Relaxed structures: Ag5Cu3

In Ag5Cu3, every Cu atom was replaced by Ni, Zn, Pd or Au. Each began in the structure of Ag5Cu3, and the atoms and the lattice relaxed within its symmetry.

Ag5Cu3 (P2/m), relaxed in N12 (VASP):
{"group": "P2/m", "cell": {"a": 6.909, "b": 2.847, "c": 6.957, "beta": 117.83}, "sites": [["Ag", "1g", 0.5, 0, 0.5], ["Ag", "2m", 0.2164, 0, 0.699], ["Ag", "2n", 0.362, 0.5, 0.1013], ["Cu", "1a", 0, 0, 0], ["Cu", "2n", 0.1251, 0.5, 0.333]]}

Ag5Cu3 (P2/m), relaxed in r2SCAN+rVV10 (our DFT code):
{"group": "P2/m", "cell": {"a": 6.89, "b": 2.811, "c": 6.936, "beta": 117.66}, "sites": [["Ag", "1g", 0.5, 0, 0.5], ["Ag", "2m", 0.2145, 0, 0.6967], ["Ag", "2n", 0.362, 0.5, 0.1004], ["Cu", "1a", 0, 0, 0], ["Cu", "2n", 0.1253, 0.5, 0.3304]]}

Ag5Cu3 (P2/m), relaxed in HSE06 (our DFT code):
{"group": "P2/m", "cell": {"a": 7.001, "b": 2.819, "c": 7.032, "beta": 115.65}, "sites": [["Ag", "1g", 0.5, 0, 0.5], ["Ag", "2m", 0.2151, 0, 0.702], ["Ag", "2n", 0.364, 0.5, 0.1039], ["Cu", "1a", 0, 0, 0], ["Cu", "2n", 0.1287, 0.5, 0.3359]]}

Ag5Cu3 (P2/m), relaxed in HSE03 (our DFT code):
{"group": "P2/m", "cell": {"a": 7.006, "b": 2.821, "c": 7.037, "beta": 115.69}, "sites": [["Ag", "1g", 0.5, 0, 0.5], ["Ag", "2m", 0.215, 0, 0.7019], ["Ag", "2n", 0.364, 0.5, 0.1038], ["Cu", "1a", 0, 0, 0], ["Cu", "2n", 0.1287, 0.5, 0.3358]]}

Ag5Ni3 (P2/m), relaxed in PBEsol (our DFT code):
{"group": "P2/m", "cell": {"a": 6.841, "b": 2.748, "c": 6.885, "beta": 118.24}, "sites": [["Ag", "1g", 0.5, 0, 0.5], ["Ag", "2m", 0.2136, 0, 0.6926], ["Ag", "2n", 0.3603, 0.5, 0.0982], ["Ni", "1a", 0, 0, 0], ["Ni", "2n", 0.1208, 0.5, 0.322]]}

Ag5Ni3 (P2/m), relaxed in N12 (VASP):
{"group": "P2/m", "cell": {"a": 6.89, "b": 2.777, "c": 6.952, "beta": 119.07}, "sites": [["Ag", "1g", 0.5, 0, 0.5], ["Ag", "2m", 0.2141, 0, 0.6909], ["Ag", "2n", 0.3583, 0.5, 0.0963], ["Ni", "1a", 0, 0, 0], ["Ni", "2n", 0.1186, 0.5, 0.3196]]}

Ag5Ni3 (P2/m), relaxed in r2SCAN+rVV10 (our DFT code):
{"group": "P2/m", "cell": {"a": 6.879, "b": 2.754, "c": 6.934, "beta": 118.78}, "sites": [["Ag", "1g", 0.5, 0, 0.5], ["Ag", "2m", 0.2134, 0, 0.6902], ["Ag", "2n", 0.3593, 0.5, 0.0965], ["Ni", "1a", 0, 0, 0], ["Ni", "2n", 0.1189, 0.5, 0.3186]]}

Ag5Ni3 (P2/m), relaxed in HSE03 (our DFT code):
{"group": "P2/m", "cell": {"a": 6.942, "b": 2.839, "c": 6.982, "beta": 119.68}, "sites": [["Ag", "1c", 0, 0, 0.5], ["Ag", "2m", 0.475, 0, 0.6897], ["Ag", "2n", 0.2615, 0.5, 0.9046], ["Ni", "1a", 0, 0, 0], ["Ni", "2n", 0.1993, 0.5, 0.3137]]}

Ag5Zn3 (P2/m), relaxed in PBEsol (our DFT code):
{"group": "P2/m", "cell": {"a": 6.876, "b": 2.934, "c": 6.946, "beta": 117.26}, "sites": [["Ag", "1g", 0.5, 0, 0.5], ["Ag", "2m", 0.2203, 0, 0.7101], ["Ag", "2n", 0.3669, 0.5, 0.1071], ["Zn", "1a", 0, 0, 0], ["Zn", "2n", 0.1324, 0.5, 0.3509]]}

Ag5Zn3 (P2/m), relaxed in N12 (VASP):
{"group": "P2/m", "cell": {"a": 6.949, "b": 2.96, "c": 7.018, "beta": 117.44}, "sites": [["Ag", "1g", 0.5, 0, 0.5], ["Ag", "2m", 0.2223, 0, 0.7098], ["Ag", "2n", 0.3668, 0.5, 0.1064], ["Zn", "1a", 0, 0, 0], ["Zn", "2n", 0.1311, 0.5, 0.3501]]}

Ag5Zn3 (P2/m), relaxed in r2SCAN+rVV10 (our DFT code):
{"group": "P2/m", "cell": {"a": 6.931, "b": 2.93, "c": 6.99, "beta": 117.61}, "sites": [["Ag", "1g", 0.5, 0, 0.5], ["Ag", "2m", 0.2199, 0, 0.7061], ["Ag", "2n", 0.3667, 0.5, 0.1049], ["Zn", "1a", 0, 0, 0], ["Zn", "2n", 0.1306, 0.5, 0.3463]]}

Ag5Zn3 (P2/m), relaxed in HSE03 (our DFT code):
{"group": "P2/m", "cell": {"a": 7.105, "b": 2.923, "c": 7.216, "beta": 117.72}, "sites": [["Ag", "1g", 0.5, 0, 0.5], ["Ag", "2m", 0.2219, 0, 0.7082], ["Ag", "2n", 0.3675, 0.5, 0.1051], ["Zn", "1a", 0, 0, 0], ["Zn", "2n", 0.1329, 0.5, 0.3522]]}

Ag5Pd3 (P2/m), relaxed in PBEsol (our DFT code):
{"group": "P2/m", "cell": {"a": 6.89, "b": 2.821, "c": 6.898, "beta": 109.9}, "sites": [["Ag", "1g", 0.5, 0, 0.5], ["Ag", "2m", 0.2589, 0, 0.7575], ["Ag", "2n", 0.121, 0.5, 0.3715], ["Pd", "1a", 0, 0, 0], ["Pd", "2n", 0.3686, 0.5, 0.1248]]}

Ag5Pd3 (P2/m), relaxed in N12 (VASP):
{"group": "P2/m", "cell": {"a": 6.944, "b": 2.846, "c": 6.945, "beta": 109.96}, "sites": [["Ag", "1g", 0.5, 0, 0.5], ["Ag", "2m", 0.2415, 0, 0.7412], ["Ag", "2n", 0.3711, 0.5, 0.1213], ["Pd", "1a", 0, 0, 0], ["Pd", "2n", 0.1256, 0.5, 0.3694]]}

Ag5Pd3 (P2/m), relaxed in r2SCAN+rVV10 (our DFT code):
{"group": "P2/m", "cell": {"a": 6.925, "b": 2.837, "c": 6.927, "beta": 109.99}, "sites": [["Ag", "1g", 0.5, 0, 0.5], ["Ag", "2m", 0.2416, 0, 0.7405], ["Ag", "2n", 0.3713, 0.5, 0.1207], ["Pd", "1a", 0, 0, 0], ["Pd", "2n", 0.1258, 0.5, 0.3689]]}

Ag5Pd3 (P2/m), relaxed in HSE03 (our DFT code):
{"group": "P2/m", "cell": {"a": 7.001, "b": 2.867, "c": 7.022, "beta": 109.91}, "sites": [["Ag", "1g", 0.5, 0, 0.5], ["Ag", "2m", 0.2389, 0, 0.7386], ["Ag", "2n", 0.37, 0.5, 0.12], ["Pd", "1a", 0, 0, 0], ["Pd", "2n", 0.1272, 0.5, 0.3687]]}

Ag5Au3 (P2/m), relaxed in PBEsol (our DFT code):
{"group": "P2/m", "cell": {"a": 7.04, "b": 2.858, "c": 7.046, "beta": 108.97}, "sites": [["Ag", "1g", 0.5, 0, 0.5], ["Ag", "2m", 0.2505, 0, 0.7476], ["Ag", "2n", 0.3762, 0.5, 0.1225], ["Au", "1a", 0, 0, 0], ["Au", "2n", 0.1272, 0.5, 0.3741]]}

Ag5Au3 (P2/m), relaxed in N12 (VASP):
{"group": "P2/m", "cell": {"a": 7.099, "b": 2.878, "c": 7.105, "beta": 109.04}, "sites": [["Ag", "1g", 0.5, 0, 0.5], ["Ag", "2m", 0.2501, 0, 0.7473], ["Ag", "2n", 0.3759, 0.5, 0.1225], ["Au", "1a", 0, 0, 0], ["Au", "2n", 0.1272, 0.5, 0.3741]]}

Ag5Au3 (P2/m), relaxed in r2SCAN+rVV10 (our DFT code):
{"group": "P2/m", "cell": {"a": 7.087, "b": 2.867, "c": 7.09, "beta": 109.01}, "sites": [["Ag", "1g", 0.5, 0, 0.5], ["Ag", "2m", 0.2506, 0, 0.7471], ["Ag", "2n", 0.3764, 0.5, 0.122], ["Au", "1a", 0, 0, 0], ["Au", "2n", 0.1277, 0.5, 0.374]]}

Ag5Au3 (P2/m), relaxed in HSE06 (our DFT code):
{"group": "P2/m", "cell": {"a": 7.178, "b": 2.885, "c": 7.196, "beta": 109.17}, "sites": [["Ag", "1g", 0.5, 0, 0.5], ["Ag", "2m", 0.2554, 0, 0.7516], ["Ag", "2n", 0.1209, 0.5, 0.3757], ["Au", "1a", 0, 0, 0], ["Au", "2n", 0.3719, 0.5, 0.1275]]}

Ag5Au3 (P2/m), relaxed in HSE03 (our DFT code):
{"group": "P2/m", "cell": {"a": 7.185, "b": 2.888, "c": 7.2, "beta": 109.16}, "sites": [["Ag", "1g", 0.5, 0, 0.5], ["Ag", "2m", 0.2555, 0, 0.7516], ["Ag", "2n", 0.1209, 0.5, 0.3758], ["Au", "1a", 0, 0, 0], ["Au", "2n", 0.3719, 0.5, 0.1275]]}

Ag5Pd3 (P2/m), held on the lattice of Ag5Cu3, relaxed in r2SCAN (our DFT code):
{"group": "P2/m", "cell": {"a": 6.936, "b": 2.824, "c": 6.982, "beta": 117.66}, "sites": [["Ag", "1g", 0.5, 0, 0.5], ["Ag", "2m", 0.2423, 0, 0.7387], ["Ag", "2n", 0.3723, 0.5, 0.1196], ["Pd", "1a", 0, 0, 0], ["Pd", "2n", 0.126, 0.5, 0.3672]]}

Ag5Pd3 (P2/m), held on the lattice of Ag5Cu3, relaxed in PBEsol (our DFT code):
{"group": "P2/m", "cell": {"a": 6.859, "b": 2.798, "c": 6.904, "beta": 117.37}, "sites": [["Ag", "1g", 0.5, 0, 0.5], ["Ag", "2m", 0.2434, 0, 0.7399], ["Ag", "2n", 0.3727, 0.5, 0.1203], ["Pd", "1a", 0, 0, 0], ["Pd", "2n", 0.1251, 0.5, 0.3673]]}

Ag5Pd3 (P2/m), held on the lattice of Ag5Cu3, relaxed in N12 (VASP):
{"group": "P2/m", "cell": {"a": 6.91, "b": 2.845, "c": 6.958, "beta": 117.81}, "sites": [["Ag", "1g", 0.5, 0, 0.5], ["Ag", "2m", 0.2419, 0, 0.7391], ["Ag", "2n", 0.3726, 0.5, 0.12], ["Pd", "1a", 0, 0, 0], ["Pd", "2n", 0.1261, 0.5, 0.3675]]}

Ag5Pd3 (P2/m), held on the lattice of Ag5Cu3, relaxed in r2SCAN+rVV10 (our DFT code):
{"group": "P2/m", "cell": {"a": 6.89, "b": 2.81, "c": 6.936, "beta": 117.66}, "sites": [["Ag", "1g", 0.5, 0, 0.5], ["Ag", "2m", 0.243, 0, 0.7396], ["Ag", "2n", 0.3726, 0.5, 0.1201], ["Pd", "1a", 0, 0, 0], ["Pd", "2n", 0.1257, 0.5, 0.3677]]}

Ag5Pd3 (P2/m), held on the lattice of Ag5Cu3, relaxed in HSE03 (our DFT code):
{"group": "P2/m", "cell": {"a": 7.006, "b": 2.821, "c": 7.037, "beta": 115.7}, "sites": [["Ag", "1g", 0.5, 0, 0.5], ["Ag", "2m", 0.24, 0, 0.737], ["Ag", "2n", 0.3715, 0.5, 0.1191], ["Pd", "1a", 0, 0, 0], ["Pd", "2n", 0.1273, 0.5, 0.3666]]}
